Relaxed structures: InAl4P2As3

One point defect at a time was put into InAl4P2As3: P-on-Al antisite (site 2 of 2); Al-on-As antisite (next to 4 Al); Al-on-As antisite (next to 2 Al and 2 In). The perfect cell has 30 atoms. Its lattice was held, and the atoms relaxed.

A neutral P-on-Al antisite (site 2 of 2) in InAl4P2As3 (I-4m2), 30-atom cell, relaxed in r2SCAN:
30
Lattice="4.0136 4.0136 0 4.0136 -8.0273 0 -2.0068 -2.0068 -14.2198" pbc="T T T"
As 4.014 -6.02 -12.564
As -0.008 -2.025 -12.585
As 4.021 -1.989 -12.585
Al 3.976 -8.038 -11.157
Al 4.051 -4.003 -11.157
P 0 -4.014 -11.14
P 2.007 -8.027 -9.836
P 2.123 -4.013 -9.82
P 1.89 -0.001 -9.82
Al 2.025 -6.016 -8.523
Al 6.002 -6.025 -8.523
Al 2.007 -2.007 -8.53
As 4.014 -6.02 -7.089
As -0.005 -2.019 -7.119
As 4.019 -1.995 -7.119
Al 4.013 -4.002 -5.701
Al 0.001 -0.012 -5.701
Al 4.014 0 -5.695
P 2.009 -4.008 -4.373
P 6.02 -4.014 -4.375
P 2.005 -0.006 -4.373
Al 6.012 -6.024 -3.057
Al 2.007 -2.007 -3.052
Al 6.029 -2.004 -3.057
As 4.02 -2.004 -1.664
As 4.007 2.004 -1.664
As 4.014 -6.02 -1.647
In 4.036 -3.998 -0.013
In 8.004 -4.029 -0.013
In 4.014 0 -0.016

A neutral P-on-Al antisite (site 2 of 2) in InAl4P2As3 (I-4m2), 30-atom cell, relaxed in PBEsol:
30
Lattice="4.0108 4.0108 0 4.0108 -8.0216 0 -2.0054 -2.0054 -14.1631" pbc="T T T"
In 2.005 -2.005 -14.161
As 4.011 -6.016 -12.519
As -0.009 -2.025 -12.517
As 4.019 -1.986 -12.517
Al 3.975 -8.026 -11.111
P 0 -4.011 -11.088
Al 4.047 -4.006 -11.111
P 2.005 -8.022 -9.794
P 2.087 -4.011 -9.808
P 1.923 0.001 -9.808
Al 2.016 -6.011 -8.497
Al 6.006 -6.021 -8.497
Al 2.005 -2.005 -8.511
As 4.011 -6.016 -7.074
As 0 -2.014 -7.095
As 4.011 -1.997 -7.095
Al 4.011 -4.002 -5.678
Al 0 -0.009 -5.678
Al 4.011 0 -5.672
P 2.008 -4.007 -4.356
P 6.016 -4.011 -4.357
P 2.003 -0.004 -4.356
Al 6.007 -6.018 -3.043
Al 2.005 -2.005 -3.039
Al 6.025 -2.003 -3.043
As 4.011 -6.016 -1.63
As 4.017 -1.998 -1.647
As 4.005 1.998 -1.647
In 4.027 -3.994 -0.007
In 3.994 3.994 -0.007

A neutral Al-on-As antisite (next to 4 Al) in InAl4P2As3 (I-4m2), 30-atom cell, spin-polarized, relaxed in r2SCAN:
{"group": "F222", "cell": {"a": 5.676, "b": 17.028, "c": 28.44}, "sites": [["Al", "4b", 0, 0, 0.5], ["Al", "8h", 0.25, 0.25, 0.049], ["Al", "8h", 0.25, 0.25, 0.6447], ["Al", "16k", 0.2455, 0.0846, 0.9452], ["Al", "16k", 0.2471, 0.0843, 0.3557], ["As", "8f", 0, 0.1641, 0], ["As", "8g", 0, 0, 0.3076], ["As", "16k", 0.0002, 0.1663, 0.8071], ["In", "4c", 0.25, 0.25, 0.25], ["In", "8i", 0.25, 0.0825, 0.75], ["P", "8g", 0, 0, 0.1001], ["P", "16k", 0.002, 0.1693, 0.4022]]}

A neutral Al-on-As antisite (next to 4 Al) in InAl4P2As3 (I-4m2), 30-atom cell, spin-polarized, relaxed in PBEsol (doubtful):
{"group": "F222", "cell": {"a": 5.672, "b": 17.016, "c": 28.326}, "sites": [["Al", "4b", 0, 0, 0.5], ["Al", "8h", 0.25, 0.25, 0.0493], ["Al", "8h", 0.25, 0.25, 0.6448], ["Al", "16k", 0.2461, 0.0844, 0.9453], ["Al", "16k", 0.2467, 0.0844, 0.3559], ["As", "8f", 0, 0.1639, 0], ["As", "8g", 0, 0, 0.3076], ["As", "16k", 0.0003, 0.1661, 0.8069], ["In", "4c", 0.25, 0.25, 0.25], ["In", "8i", 0.25, 0.0821, 0.75], ["P", "8g", 0, 0, 0.1001], ["P", "16k", 0.0016, 0.1694, 0.4021]]}

A neutral Al-on-As antisite (next to 2 Al and 2 In) in InAl4P2As3 (I-4m2), 30-atom cell, relaxed in r2SCAN:
30
Lattice="4.0136 4.0136 0 4.0136 -8.0273 0 -2.0068 -2.0068 -14.2198" pbc="T T T"
In 2.007 -6.02 -14.173
As 4.151 -6.002 -12.611
As 3.877 -2.026 -12.611
Al 0 -2.007 -12.403
Al 4.014 -4.014 -11.173
Al 4.034 -7.927 -11.061
Al -0.02 -4.114 -11.061
P 1.983 -7.98 -9.811
P 2.031 -4.061 -9.811
P 2.007 0 -9.738
Al 2.007 -6.02 -8.461
Al 6.039 -5.991 -8.498
Al 1.989 -2.037 -8.498
As 4.033 -6.023 -7.093
As 0 -2.007 -7.086
As 3.994 -2.004 -7.093
Al 4.014 -4.014 -5.704
Al 0.021 0 -5.695
Al 3.992 0 -5.695
P 1.999 -4.03 -4.408
P 6.029 -3.997 -4.408
P 2.007 0 -4.366
Al 6.003 -5.989 -3.1
Al 2.025 -2.038 -3.1
Al 6.02 -2.007 -3.08
As 4.014 2.007 -1.76
As 4.009 -5.962 -1.691
As 4.018 -2.065 -1.691
In 0.186 0.001 -0.153
In 3.828 -0.001 -0.153

A neutral Al-on-As antisite (next to 2 Al and 2 In) in InAl4P2As3 (I-4m2), 30-atom cell, relaxed in PBEsol:
30
Lattice="4.0108 4.0108 0 4.0108 -8.0216 0 -2.0054 -2.0054 -14.1631" pbc="T T T"
In 2.005 -6.016 -14.095
As 4.173 -5.996 -12.577
As 3.849 -2.026 -12.577
Al 0 -2.005 -12.325
Al 4.011 -4.011 -11.138
Al 4.035 -7.902 -11.016
Al -0.024 -4.131 -11.016
P 1.98 -7.967 -9.779
P 2.031 -4.066 -9.779
P 2.005 0 -9.696
Al 6.04 -5.979 -8.474
Al 1.982 -2.043 -8.474
Al 2.005 -6.016 -8.424
As 4.037 -6.02 -7.067
As 0 -2.005 -7.057
As 3.985 -2.002 -7.067
Al 4.011 -4.011 -5.681
Al 0.028 0 -5.668
Al 3.983 0 -5.668
P 1.995 -4.033 -4.394
P 6.027 -3.989 -4.394
P 2.005 0 -4.336
Al 5.996 -5.977 -3.089
Al 2.026 -2.045 -3.089
Al 6.016 -2.005 -3.065
As 4.011 2.005 -1.751
As 4.007 -5.947 -1.675
As 4.014 -2.074 -1.675
In 0.217 0.003 -0.158
In 3.794 -0.003 -0.158
